Relaxed structures: In5Ga2P7

One point defect at a time was put into In5Ga2P7: P vacancy (site 1 of 4); Ga-on-P antisite (site 2 of 4); In vacancy (site 3 of 3). The perfect cell has 28 atoms. Its lattice was held, and the atoms relaxed.

A neutral P vacancy (site 1 of 4) in In5Ga2P7 (Cm), 28-atom cell, spin-polarized, relaxed in PBEsol (VASP):
27
Lattice="4.0619 0 -5.758 4.0621 0 5.7581 -2.031 -14.2328 -2.879" pbc="T T T"
In 4.06 -10.402 -5.749
P 4.068 -8.198 -4.406
P 4.106 -3.872 -4.387
P 4.12 -0.012 -4.377
P 4.063 -12.458 -4.167
P 0 -12.245 -4.185
Ga 2.018 -12.32 -2.873
In 2.032 -8.233 -2.909
In 6.091 -8.076 -2.878
In 2.031 -3.991 -2.941
In 6.088 -3.498 -2.728
In 6.095 -0.451 -2.684
P 2.029 -10.379 -1.52
P 6.096 -10.297 -1.53
P 2.03 -6.101 -1.529
P 6.095 -5.85 -1.53
P 2.031 -1.996 -1.361
In 4.064 -14.219 -0.046
In 4.063 -10.25 -0.01
In 0.002 -6.035 -0.019
In 4.059 -5.985 -0.031
Ga 0.13 -1.944 0.034
Ga 3.93 -1.949 0.031
P 4.058 -8.108 1.362
P 4.016 -3.856 1.378
P 4.009 -0.032 1.379
Ga 2.043 -12.277 2.894

A neutral Ga-on-P antisite (site 2 of 4) in In5Ga2P7 (Cm), 28-atom cell, relaxed in PBEsol (VASP):
28
Lattice="4.0619 0 -5.758 4.0621 0 5.7581 -2.031 -14.2328 -2.879" pbc="T T T"
P 4.064 -8.134 -4.384
P 4.061 -3.891 -4.409
P 4.062 -0.006 -4.399
P 0.001 -12.269 -4.158
P 4.065 -12.228 -4.167
Ga 6.093 -12.289 -2.872
Ga 2.033 -12.208 -2.888
In 2.032 -8.205 -2.903
In 2.076 -3.989 -2.829
In 6.046 -4.002 -2.824
P 2.031 -14.12 -1.526
P 6.096 -10.369 -1.504
P 2.031 -10.312 -1.506
P 2.059 -6.116 -1.487
P 6.061 -6.136 -1.488
P 2.038 -1.984 -1.283
P 6.09 -1.98 -1.29
In 0.005 -14.221 0.005
In 0.003 -10.254 -0.003
In 4.061 -10.328 -0.016
In -0.002 -6.029 -0.042
Ga 0 -1.943 -0.009
Ga 4.065 -1.816 0.038
In 4.058 -6.096 0.087
Ga 4.059 -3.844 1.306
P 4.06 -8.24 1.381
In 2.028 -8.242 2.866
In 6.087 -0.008 2.877

A neutral In vacancy (site 3 of 3) in In5Ga2P7 (Cm), 28-atom cell, spin-polarized, relaxed in PBEsol (VASP):
27
Lattice="4.0619 0 -5.758 4.0621 0 5.7581 -2.031 -14.2328 -2.879" pbc="T T T"
In 4.067 -10.306 -5.718
Ga 4.067 -1.734 -5.71
P 4.071 -8.113 -4.398
P 4.117 -3.758 -4.434
P -0.001 -13.002 -4.179
P 4.064 -12.292 -4.133
P 3.818 0 -4.15
In 2.026 -3.568 -2.971
In 2.015 -8.147 -2.904
Ga 2.027 -12.474 -2.83
Ga 6.098 -12.499 -2.83
In 6.098 -3.927 -2.839
P 6.148 -10.475 -1.555
P 1.979 -10.411 -1.573
P 2.027 -5.874 -1.583
P 6.102 -6.12 -1.519
P 6.095 -1.941 -1.254
P 2.03 -1.231 -1.3
In 4.057 -10.665 -0.092
In 4.046 -6.086 -0.025
In 0.016 -5.955 -0.021
Ga 4.058 -1.759 0.049
P 4.058 -8.359 1.296
P 4.01 -3.822 1.306
P 4.292 0 1.601
In 2.025 0 2.832
In 2.047 -8.278 2.858
